Relaxed structures: Sc2InAlN4

Films of Sc2InAlN4 with (010) faces were cut to different thicknesses. Each has the bulk's composition, and bare surfaces. Indices refer to the conventional cell of the ordered crystal (C2/m). On the hexagonal axes of the simpler crystal in which Al and In aren't told apart, (010) is of the type {11-20}. The in-plane lattice was held at the bulk's, and all atoms relaxed.

The (010) surface of Sc2InAlN4 (C2/m), 4.8 Å film, relaxed in PBE (VASP):
24
Lattice="5.5269 0 0 -1.9121 10.1749 0 0 0 16.1795" pbc="T T F"
In 0 0 6.505
Sc 3.32 2.483 6.549
N 0.317 3.995 6.49
N 3.298 6.18 6.49
Sc 0.294 7.692 6.549
N 1.801 1.143 6.642
N 1.814 9.032 6.642
Al 1.807 5.087 6.771
Al 2.763 0 8.09
N 4.345 1.432 8.09
Sc 0.692 2.638 8.09
N 2.676 3.74 8.09
In -0.956 5.087 8.09
N 0.939 6.435 8.09
Sc 2.922 7.536 8.09
N -0.73 8.743 8.09
Al 1.807 5.087 9.409
N 1.801 1.143 9.538
N 1.814 9.032 9.538
Sc 3.32 2.483 9.631
Sc 0.294 7.692 9.631
In 0 0 9.675
N 0.317 3.995 9.69
N 3.298 6.18 9.69

The (010) surface of Sc2InAlN4 (C2/m), 6.4 Å film, relaxed in PBE (VASP):
32
Lattice="5.5269 0 0 -1.9121 10.1749 0 0 0 17.7693" pbc="T T F"
In 0 0 6.428
N 1.887 1.258 6.548
N 1.728 8.917 6.548
Sc 3.63 2.63 6.561
N 0.235 3.926 6.571
N 3.379 6.249 6.571
Sc -0.015 7.545 6.561
Al 1.807 5.087 6.979
Al 2.763 0 7.656
N 4.448 1.313 7.911
N -0.833 8.862 7.911
Sc 0.906 2.533 7.972
N 2.727 3.768 8.046
In -0.956 5.087 8.002
N 0.888 6.407 8.046
Sc 2.709 7.641 7.972
N 1.844 1.319 9.723
N 1.771 8.855 9.723
In 0 0 9.768
Sc 3.665 2.554 9.798
Sc -0.05 7.621 9.798
N 0.123 3.775 9.859
N 3.492 6.4 9.859
Al 1.807 5.087 10.113
Al 2.763 0 10.79
N 4.335 1.162 11.199
Sc 0.941 2.457 11.209
N 2.684 3.829 11.221
N 0.931 6.346 11.221
Sc 2.674 7.717 11.209
N -0.721 9.013 11.199
In -0.956 5.087 11.341

The (010) surface of Sc2InAlN4 (C2/m), 7.9 Å film, relaxed in PBE (VASP):
40
Lattice="5.5269 0 0 -1.9121 10.1749 0 0 0 19.359" pbc="T T F"
In 0 0 6.498
N 0.321 3.978 6.487
N 3.294 6.197 6.487
Sc 3.382 2.514 6.573
Sc 0.233 7.66 6.573
N 1.845 1.173 6.668
N 1.77 9.002 6.668
Al 1.807 5.087 6.888
N 4.418 1.389 7.98
Sc 0.755 2.603 7.993
In -0.956 5.087 7.953
Sc 2.86 7.572 7.993
N -0.803 8.786 7.98
Al 2.763 0 8.056
N 2.654 3.792 8.125
N 0.961 6.383 8.125
In 0 0 9.68
N 1.888 1.118 9.68
Sc 3.516 2.525 9.68
N 0.105 3.869 9.68
Al 1.807 5.087 9.68
N 3.51 6.305 9.68
Sc 0.098 7.65 9.68
N 1.727 9.057 9.68
N 2.654 3.792 11.234
N 0.961 6.383 11.234
Al 2.763 0 11.303
N 4.418 1.389 11.379
Sc 0.755 2.603 11.366
In -0.956 5.087 11.406
Sc 2.86 7.572 11.366
N -0.803 8.786 11.379
Al 1.807 5.087 12.471
N 1.845 1.173 12.691
N 1.77 9.002 12.691
Sc 3.382 2.514 12.786
Sc 0.233 7.66 12.786
In 0 0 12.861
N 0.321 3.978 12.872
N 3.294 6.197 12.872
